Relaxed structures: GeP2

Hydrostatic pressure was applied to GeP2. The atoms and the lattice relaxed at each pressure.

GeP2 (Pa-3), relaxed in vdW-DF3-opt2 (Quantum ESPRESSO):
{"group": "Pa-3", "cell": {"a": 5.978}, "sites": [["Ge", "4a", 0, 0, 0], ["P", "8c", 0.1037, 0.6037, 0.8963]]}

GeP2 (Pa-3), at 4 GPa, relaxed in r2SCAN (our DFT code):
{"group": "Pa-3", "cell": {"a": 5.882}, "sites": [["Ge", "4a", 0, 0, 0], ["P", "8c", 0.1038, 0.6038, 0.8962]]}

GeP2 (Pa-3), at 4 GPa, relaxed in PBEsol (our DFT code):
{"group": "Pa-3", "cell": {"a": 5.848}, "sites": [["Ge", "4a", 0, 0, 0], ["P", "8c", 0.1049, 0.6049, 0.8951]]}

GeP2 (Pa-3), at 4 GPa, relaxed in HSE06 (our DFT code):
{"group": "Pa-3", "cell": {"a": 5.85}, "sites": [["Ge", "4a", 0, 0, 0], ["P", "8c", 0.1046, 0.6046, 0.8954]]}

GeP2 (Pa-3), at 8 GPa, relaxed in r2SCAN (our DFT code):
{"group": "Pa-3", "cell": {"a": 5.814}, "sites": [["Ge", "4a", 0, 0, 0], ["P", "8c", 0.1047, 0.6047, 0.8953]]}

GeP2 (Pa-3), at 8 GPa, relaxed in PBEsol (our DFT code):
{"group": "Pa-3", "cell": {"a": 5.781}, "sites": [["Ge", "4a", 0, 0, 0], ["P", "8c", 0.1057, 0.6057, 0.8943]]}

GeP2 (Pa-3), at 8 GPa, relaxed in HSE06 (our DFT code):
{"group": "Pa-3", "cell": {"a": 5.787}, "sites": [["Ge", "4a", 0, 0, 0], ["P", "8c", 0.1053, 0.6054, 0.8946]]}

GeP2 (Pa-3), at 16 GPa, relaxed in r2SCAN (our DFT code):
{"group": "Pa-3", "cell": {"a": 5.705}, "sites": [["Ge", "4a", 0, 0, 0], ["P", "8c", 0.1059, 0.6059, 0.8941]]}

GeP2 (Pa-3), at 16 GPa, relaxed in PBEsol (our DFT code):
{"group": "Pa-3", "cell": {"a": 5.673}, "sites": [["Ge", "4a", 0, 0, 0], ["P", "8c", 0.107, 0.607, 0.893]]}

GeP2 (Pa-3), at 16 GPa, relaxed in vdW-DF3-opt2 (Quantum ESPRESSO):
{"group": "Pa-3", "cell": {"a": 5.7}, "sites": [["Ge", "4a", 0, 0, 0], ["P", "8c", 0.1071, 0.6071, 0.8929]]}

GeP2 (Pa-3), at 16 GPa, relaxed in HSE06 (our DFT code):
{"group": "Pa-3", "cell": {"a": 5.686}, "sites": [["Ge", "4a", 0, 0, 0], ["P", "8c", 0.1064, 0.6064, 0.8936]]}

GeP2 (Pa-3), at 16 GPa, relaxed in LDA (CP2K):
{"group": "Pa-3", "cell": {"a": 5.639}, "sites": [["Ge", "4a", 0, 0, 0], ["P", "8c", 0.1071, 0.6071, 0.8929]]}
